Relaxed structures: Be4CdZn3Te8

The amount of Bi in Be4CdZn3Te8 was varied, by putting it in place of one Zn atom (site 2 of 3) in cells of 48 and 32 atoms. In each cell the atoms and the lattice relaxed.

Be4CdZn3Te8 (P3m1), relaxed in SG4 (VASP):
{"group": "P3m1", "cell": {"a": 4.132, "c": 27.589}, "sites": [["Be", "1b", "1/3", "2/3", 0.0011], ["Be", "1c", "2/3", "1/3", 0.1169], ["Be", "1c", "2/3", "1/3", 0.3801], ["Be", "1c", "2/3", "1/3", 0.6255], ["Cd", "1b", "1/3", "2/3", 0.2442], ["Te", "1b", "1/3", "2/3", 0.1438], ["Te", "1b", "1/3", "2/3", 0.4065], ["Te", "1b", "1/3", "2/3", 0.6523], ["Te", "1b", "1/3", "2/3", 0.9132], ["Te", "1c", "2/3", "1/3", 0.0284], ["Te", "1c", "2/3", "1/3", 0.2925], ["Te", "1c", "2/3", "1/3", 0.5374], ["Te", "1c", "2/3", "1/3", 0.7829], ["Zn", "1b", "1/3", "2/3", 0.5011], ["Zn", "1b", "1/3", "2/3", 0.747], ["Zn", "1c", "2/3", "1/3", 0.8771]]}

Be4CdZn3Te8 (P3m1), relaxed in r2SCAN+D3(BJ)-ATM (our DFT code):
{"group": "P3m1", "cell": {"a": 4.156, "c": 27.746}, "sites": [["Be", "1b", "1/3", "2/3", 0.0003], ["Be", "1c", "2/3", "1/3", 0.1168], ["Be", "1c", "2/3", "1/3", 0.38], ["Be", "1c", "2/3", "1/3", 0.6253], ["Cd", "1b", "1/3", "2/3", 0.2445], ["Te", "1b", "1/3", "2/3", 0.1443], ["Te", "1b", "1/3", "2/3", 0.407], ["Te", "1b", "1/3", "2/3", 0.6527], ["Te", "1b", "1/3", "2/3", 0.9125], ["Te", "1c", "2/3", "1/3", 0.0283], ["Te", "1c", "2/3", "1/3", 0.2924], ["Te", "1c", "2/3", "1/3", 0.5373], ["Te", "1c", "2/3", "1/3", 0.7828], ["Zn", "1b", "1/3", "2/3", 0.5015], ["Zn", "1b", "1/3", "2/3", 0.7472], ["Zn", "1c", "2/3", "1/3", 0.8769]]}

Be4CdZn3Te8 (P3m1), relaxed in HSE06 (our DFT code):
{"group": "P3m1", "cell": {"a": 4.178, "c": 27.856}, "sites": [["Be", "1b", "1/3", "2/3", 0.0013], ["Be", "1c", "2/3", "1/3", 0.117], ["Be", "1c", "2/3", "1/3", 0.3793], ["Be", "1c", "2/3", "1/3", 0.6249], ["Cd", "1b", "1/3", "2/3", 0.2447], ["Te", "1b", "1/3", "2/3", 0.1442], ["Te", "1b", "1/3", "2/3", 0.4061], ["Te", "1b", "1/3", "2/3", 0.6521], ["Te", "1b", "1/3", "2/3", 0.9137], ["Te", "1c", "2/3", "1/3", 0.0288], ["Te", "1c", "2/3", "1/3", 0.2919], ["Te", "1c", "2/3", "1/3", 0.5372], ["Te", "1c", "2/3", "1/3", 0.7831], ["Zn", "1b", "1/3", "2/3", 0.501], ["Zn", "1b", "1/3", "2/3", 0.7471], ["Zn", "1c", "2/3", "1/3", 0.8777]]}

Bi substituting for Zn (site 2 of 3) in Be4CdZn3Te8 (P3m1), 11.1% Bi, relaxed in r2SCAN (our DFT code):
{"group": "P31m", "cell": {"a": 7.266, "c": 28.265}, "sites": [["Be", "1a", 0, 0, 0.9976], ["Be", "2b", "1/3", "2/3", 0.9949], ["Be", "3c", 0, 0.6602, 0.3802], ["Be", "3c", 0, 0.6676, 0.8811], ["Be", "3c", 0, 0.6676, 0.6223], ["Bi", "1a", 0, 0, 0.2589], ["Cd", "1a", 0, 0, 0.7551], ["Cd", "2b", "1/3", "2/3", 0.7551], ["Te", "1a", 0, 0, 0.0855], ["Te", "1a", 0, 0, 0.3643], ["Te", "1a", 0, 0, 0.5945], ["Te", "1a", 0, 0, 0.8539], ["Te", "2b", "1/3", "2/3", 0.0812], ["Te", "2b", "1/3", "2/3", 0.3486], ["Te", "2b", "1/3", "2/3", 0.5962], ["Te", "2b", "1/3", "2/3", 0.8541], ["Te", "3c", 0, 0.6298, 0.2101], ["Te", "3c", 0, 0.6611, 0.4673], ["Te", "3c", 0, 0.667, 0.7087], ["Te", "3c", 0, 0.6681, 0.9683], ["Zn", "1a", 0, 0, 0.5004], ["Zn", "2b", "1/3", "2/3", 0.2537], ["Zn", "2b", "1/3", "2/3", 0.5034], ["Zn", "3c", 0, 0.66, 0.1171]]}

Bi substituting for Zn (site 2 of 3) in Be4CdZn3Te8 (P3m1), 11.1% Bi, relaxed in PBEsol (our DFT code):
{"group": "P31m", "cell": {"a": 7.192, "c": 28.008}, "sites": [["Be", "1a", 0, 0, 0.9971], ["Be", "2b", "1/3", "2/3", 0.994], ["Be", "3c", 0, 0.6601, 0.3801], ["Be", "3c", 0, 0.6676, 0.8808], ["Be", "3c", 0, 0.6679, 0.6223], ["Bi", "1a", 0, 0, 0.2585], ["Cd", "1a", 0, 0, 0.7555], ["Cd", "2b", "1/3", "2/3", 0.7554], ["Te", "1a", 0, 0, 0.0851], ["Te", "1a", 0, 0, 0.3648], ["Te", "1a", 0, 0, 0.5947], ["Te", "1a", 0, 0, 0.8541], ["Te", "2b", "1/3", "2/3", 0.0805], ["Te", "2b", "1/3", "2/3", 0.3492], ["Te", "2b", "1/3", "2/3", 0.5968], ["Te", "2b", "1/3", "2/3", 0.8543], ["Te", "3c", 0, 0.6288, 0.2101], ["Te", "3c", 0, 0.661, 0.4672], ["Te", "3c", 0, 0.6671, 0.7087], ["Te", "3c", 0, 0.6682, 0.9681], ["Zn", "1a", 0, 0, 0.5005], ["Zn", "2b", "1/3", "2/3", 0.2547], ["Zn", "2b", "1/3", "2/3", 0.5038], ["Zn", "3c", 0, 0.66, 0.1168]]}

Bi substituting for Zn (site 2 of 3) in Be4CdZn3Te8 (P3m1), 11.1% Bi, relaxed in SG4 (VASP):
{"group": "P31m", "cell": {"a": 7.174, "c": 28.001}, "sites": [["Be", "1a", 0, 0, 0.997], ["Be", "2b", "1/3", "2/3", 0.9938], ["Be", "3c", 0, 0.6599, 0.38], ["Be", "3c", 0, 0.6676, 0.881], ["Be", "3c", 0, 0.6681, 0.6221], ["Bi", "1a", 0, 0, 0.2587], ["Cd", "1a", 0, 0, 0.7558], ["Cd", "2b", "1/3", "2/3", 0.7557], ["Te", "1a", 0, 0, 0.0847], ["Te", "1a", 0, 0, 0.3651], ["Te", "1a", 0, 0, 0.5946], ["Te", "1a", 0, 0, 0.8545], ["Te", "2b", "1/3", "2/3", 0.0802], ["Te", "2b", "1/3", "2/3", 0.3494], ["Te", "2b", "1/3", "2/3", 0.5969], ["Te", "2b", "1/3", "2/3", 0.8547], ["Te", "3c", 0, 0.629, 0.21], ["Te", "3c", 0, 0.6607, 0.4669], ["Te", "3c", 0, 0.6672, 0.7084], ["Te", "3c", 0, 0.6683, 0.9682], ["Zn", "1a", 0, 0, 0.5003], ["Zn", "2b", "1/3", "2/3", 0.2551], ["Zn", "2b", "1/3", "2/3", 0.504], ["Zn", "3c", 0, 0.66, 0.1168]]}

Bi substituting for Zn (site 2 of 3) in Be4CdZn3Te8 (P3m1), 11.1% Bi, relaxed in r2SCAN+D3(BJ)-ATM (our DFT code):
{"group": "P31m", "cell": {"a": 7.224, "c": 28.155}, "sites": [["Be", "1a", 0, 0, 0.9976], ["Be", "2b", "1/3", "2/3", 0.9947], ["Be", "3c", 0, 0.6601, 0.3802], ["Be", "3c", 0, 0.6676, 0.8811], ["Be", "3c", 0, 0.6678, 0.6222], ["Bi", "1a", 0, 0, 0.2591], ["Cd", "1a", 0, 0, 0.7554], ["Cd", "2b", "1/3", "2/3", 0.7553], ["Te", "1a", 0, 0, 0.0854], ["Te", "1a", 0, 0, 0.3645], ["Te", "1a", 0, 0, 0.5944], ["Te", "1a", 0, 0, 0.854], ["Te", "2b", "1/3", "2/3", 0.081], ["Te", "2b", "1/3", "2/3", 0.3486], ["Te", "2b", "1/3", "2/3", 0.5963], ["Te", "2b", "1/3", "2/3", 0.8542], ["Te", "3c", 0, 0.6296, 0.2099], ["Te", "3c", 0, 0.6609, 0.4672], ["Te", "3c", 0, 0.6671, 0.7085], ["Te", "3c", 0, 0.6682, 0.9683], ["Zn", "1a", 0, 0, 0.5004], ["Zn", "2b", "1/3", "2/3", 0.254], ["Zn", "2b", "1/3", "2/3", 0.5036], ["Zn", "3c", 0, 0.66, 0.117]]}

Bi substituting for Zn (site 2 of 3) in Be4CdZn3Te8 (P3m1), 16.7% Bi, spin-polarized, relaxed in r2SCAN (our DFT code):
32
Lattice="2.0832 -3.6082 0 -4.1664 0 0 0 0 -57.3974" pbc="T T T"
Be -2.083 -1.203 -57.195
Te -2.083 -1.203 -54.747
Zn 0 -2.405 -53.753
Te 0 -2.405 -51.13
Zn -2.083 -1.203 -50.138
Te -2.083 -1.203 -47.504
Be 0 -2.405 -46.735
Te 0 -2.405 -44.283
Zn -2.083 -1.203 -43.282
Te -2.083 -1.203 -40.65
Be 0 -2.405 -39.891
Te 0 -2.405 -37.45
Cd -2.083 -1.203 -36.119
Te -2.083 -1.203 -33.323
Be 0 -2.405 -32.551
Te 0 -2.405 -30.085
Be -2.083 -1.203 -29.304
Te -2.083 -1.203 -26.852
Zn 0 -2.405 -25.861
Te 0 -2.405 -23.217
Bi -2.083 -1.203 -21.219
Te -2.083 -1.203 -18.021
Be 0 -2.405 -17.252
Te 0 -2.405 -14.788
Zn -2.083 -1.203 -13.796
Te -2.083 -1.203 -11.153
Be 0 -2.405 -10.4
Te 0 -2.405 -7.948
Cd -2.083 -1.203 -6.614
Te -2.083 -1.203 -3.818
Be 0 -2.405 -3.046
Te 0 -2.405 -0.581

Bi substituting for Zn (site 2 of 3) in Be4CdZn3Te8 (P3m1), 16.7% Bi, spin-polarized, relaxed in PBEsol (our DFT code):
32
Lattice="2.0615 -3.5705 0 -4.1229 0 0 0 0 -56.9097" pbc="T T T"
Be -2.061 -1.19 -56.724
Te -2.061 -1.19 -54.297
Zn 0 -2.38 -53.299
Te 0 -2.38 -50.699
Zn -2.061 -1.19 -49.703
Te -2.061 -1.19 -47.091
Be 0 -2.38 -46.341
Te 0 -2.38 -43.909
Zn -2.061 -1.19 -42.905
Te -2.061 -1.19 -40.295
Be 0 -2.38 -39.552
Te 0 -2.38 -37.132
Cd -2.061 -1.19 -35.797
Te -2.061 -1.19 -33.036
Be 0 -2.38 -32.28
Te 0 -2.38 -29.837
Be -2.061 -1.19 -29.072
Te -2.061 -1.19 -26.643
Zn 0 -2.38 -25.644
Te 0 -2.38 -23.025
Bi -2.061 -1.19 -21.033
Te -2.061 -1.19 -17.859
Be 0 -2.38 -17.113
Te 0 -2.38 -14.663
Zn -2.061 -1.19 -13.671
Te -2.061 -1.19 -11.046
Be 0 -2.38 -10.312
Te 0 -2.38 -7.878
Cd -2.061 -1.19 -6.543
Te -2.061 -1.19 -3.778
Be 0 -2.38 -3.025
Te 0 -2.38 -0.58

Bi substituting for Zn (site 2 of 3) in Be4CdZn3Te8 (P3m1), 16.7% Bi, spin-polarized, relaxed in r2SCAN+D3(BJ)-ATM (our DFT code):
32
Lattice="2.0713 -3.5875 0 -4.1425 0 0 0 0 -57.1746" pbc="T T T"
Be -2.071 -1.196 -56.975
Te -2.071 -1.196 -54.539
Zn 0 -2.392 -53.542
Te 0 -2.392 -50.934
Zn -2.071 -1.196 -49.938
Te -2.071 -1.196 -47.318
Be 0 -2.392 -46.554
Te 0 -2.392 -44.113
Zn -2.071 -1.196 -43.11
Te -2.071 -1.196 -40.492
Be 0 -2.392 -39.738
Te 0 -2.392 -37.308
Cd -2.071 -1.196 -35.97
Te -2.071 -1.196 -33.19
Be 0 -2.392 -32.423
Te 0 -2.392 -29.968
Be -2.071 -1.196 -29.192
Te -2.071 -1.196 -26.752
Zn 0 -2.392 -25.759
Te 0 -2.392 -23.131
Bi -2.071 -1.196 -21.131
Te -2.071 -1.196 -17.95
Be 0 -2.392 -17.188
Te 0 -2.392 -14.734
Zn -2.071 -1.196 -13.741
Te -2.071 -1.196 -11.111
Be 0 -2.392 -10.364
Te 0 -2.392 -7.923
Cd -2.071 -1.196 -6.582
Te -2.071 -1.196 -3.801
Be 0 -2.392 -3.034
Te 0 -2.392 -0.579

Bi substituting for Zn (site 2 of 3) in Be4CdZn3Te8 (P3m1), 16.7% Bi, spin-polarized, relaxed in HSE06 (our DFT code):
32
Lattice="2.0816 -3.6054 0 -4.1632 0 0 0 0 -57.3382" pbc="T T T"
Be -2.082 -1.202 -57.174
Te -2.082 -1.202 -54.733
Zn 0 -2.404 -53.725
Te 0 -2.404 -51.088
Zn -2.082 -1.202 -50.081
Te -2.082 -1.202 -47.433
Be 0 -2.404 -46.677
Te 0 -2.404 -44.232
Zn -2.082 -1.202 -43.219
Te -2.082 -1.202 -40.572
Be 0 -2.404 -39.825
Te 0 -2.404 -37.39
Cd -2.082 -1.202 -36.065
Te -2.082 -1.202 -33.265
Be 0 -2.404 -32.505
Te 0 -2.404 -30.047
Be -2.082 -1.202 -29.28
Te -2.082 -1.202 -26.834
Zn 0 -2.404 -25.831
Te 0 -2.404 -23.162
Bi -2.082 -1.202 -21.193
Te -2.082 -1.202 -18.007
Be 0 -2.404 -17.245
Te 0 -2.404 -14.796
Zn -2.082 -1.202 -13.784
Te -2.082 -1.202 -11.132
Be 0 -2.404 -10.387
Te 0 -2.404 -7.948
Cd -2.082 -1.202 -6.623
Te -2.082 -1.202 -3.822
Be 0 -2.404 -3.062
Te 0 -2.404 -0.605
